Relaxed structures: RuCuAl3

Films of RuCuAl3 with (110) faces were cut to different thicknesses. Each has the bulk's composition, and bare surfaces. The in-plane lattice was held at the bulk's, and all atoms relaxed.

The (110) surface of RuCuAl3 (I4mm), 4.4 Å film, relaxed in r2SCAN (VASP):
10
Lattice="7.2765 0.0116 0 -1.3466 4.2054 0 0 0 15.2115" pbc="T T F"
Al 1.861 2.914 6.404
Al 3.95 1.265 6.457
Al -0.63 2.117 6.53
Cu 4.601 3.792 6.541
Ru 1.404 0.45 6.555
Al 0.043 0.014 8.682
Cu 5.275 1.689 8.67
Ru 0.731 2.552 8.657
Al 2.534 0.811 8.807
Al 3.277 3.368 8.755

The (110) surface of RuCuAl3 (I4mm), 4.4 Å film, relaxed in PBEsol (VASP):
10
Lattice="7.2523 0 0 -1.3488 4.2124 0 0 0 15.2115" pbc="T T F"
Al 3.932 1.259 6.445
Al 1.848 2.914 6.39
Al -0.634 2.119 6.517
Cu 4.588 3.791 6.537
Ru 1.398 0.448 6.566
Ru 0.724 2.554 8.645
Al 0.041 0.013 8.695
Cu 5.262 1.685 8.674
Al 2.523 0.808 8.821
Al 3.257 3.365 8.766

The (110) surface of RuCuAl3 (I4mm), 6.6 Å film, relaxed in r2SCAN (VASP):
15
Lattice="7.2765 0.0116 0 -1.3466 4.2054 0 0 0 17.4231" pbc="T T F"
Al 3.966 1.27 6.407
Al 1.877 2.919 6.405
Al -0.658 2.107 6.535
Ru 1.38 0.442 6.582
Cu 4.601 3.792 6.566
Al 0.069 0.022 8.712
Al 2.56 0.82 8.712
Cu 5.223 1.672 8.712
Ru 0.731 2.552 8.712
Al 3.318 3.381 8.712
Ru 1.38 0.442 10.841
Al -0.658 2.107 10.888
Cu 4.601 3.792 10.857
Al 3.966 1.27 11.016
Al 1.877 2.919 11.018

The (110) surface of RuCuAl3 (I4mm), 6.6 Å film, relaxed in PBEsol (VASP):
15
Lattice="7.2523 0 0 -1.3488 4.2124 0 0 0 17.4231" pbc="T T F"
Al 3.947 1.264 6.388
Al 1.861 2.918 6.394
Al -0.661 2.11 6.531
Ru 1.373 0.44 6.591
Cu 4.587 3.791 6.563
Al 0.066 0.021 8.712
Al 2.556 0.818 8.712
Cu 5.205 1.667 8.712
Ru 0.728 2.555 8.712
Al 3.303 3.38 8.712
Ru 1.373 0.44 10.832
Al -0.661 2.11 10.892
Cu 4.587 3.791 10.861
Al 3.947 1.264 11.035
Al 1.861 2.918 11.029

The (110) surface of RuCuAl3 (I4mm), 8.8 Å film, relaxed in r2SCAN (VASP):
20
Lattice="7.2765 0.0116 0 -1.3466 4.2054 0 0 0 19.6346" pbc="T T F"
Al 3.971 1.272 6.414
Al 1.868 2.916 6.395
Al 6.602 2.114 6.544
Cu 4.603 3.792 6.524
Ru 1.372 0.439 6.593
Al 0.053 0.017 8.702
Al 2.567 0.822 8.706
Ru 0.715 2.547 8.734
Al 3.336 3.386 8.657
Cu 5.236 1.677 8.787
Cu 4.563 3.779 10.848
Ru 1.389 0.445 10.9
Al -0.621 2.12 10.932
Al 1.893 2.925 10.928
Al 4.009 1.284 10.977
Ru 0.699 2.542 13.042
Cu 5.277 1.69 13.11
Al 5.928 4.217 13.091
Al 2.541 0.814 13.239
Al 3.298 3.374 13.221

The (110) surface of RuCuAl3 (I4mm), 8.8 Å film, relaxed in PBEsol (VASP):
20
Lattice="7.2523 0 0 -1.3488 4.2124 0 0 0 19.6346" pbc="T T F"
Al 3.947 1.264 6.389
Al 1.845 2.913 6.375
Al 6.575 2.105 6.533
Cu 4.594 3.793 6.52
Ru 1.364 0.437 6.603
Al 3.321 3.385 8.648
Al 0.053 0.017 8.711
Al 2.562 0.82 8.709
Ru 0.713 2.55 8.732
Cu 5.218 1.671 8.78
Ru 1.387 0.444 10.903
Al -0.621 2.123 10.924
Al 1.887 2.926 10.926
Cu 4.544 3.777 10.855
Al 3.995 1.279 10.987
Ru 0.69 2.543 13.032
Cu 5.268 1.687 13.115
Al 5.901 4.212 13.102
Al 3.273 3.37 13.246
Al 2.52 0.807 13.259
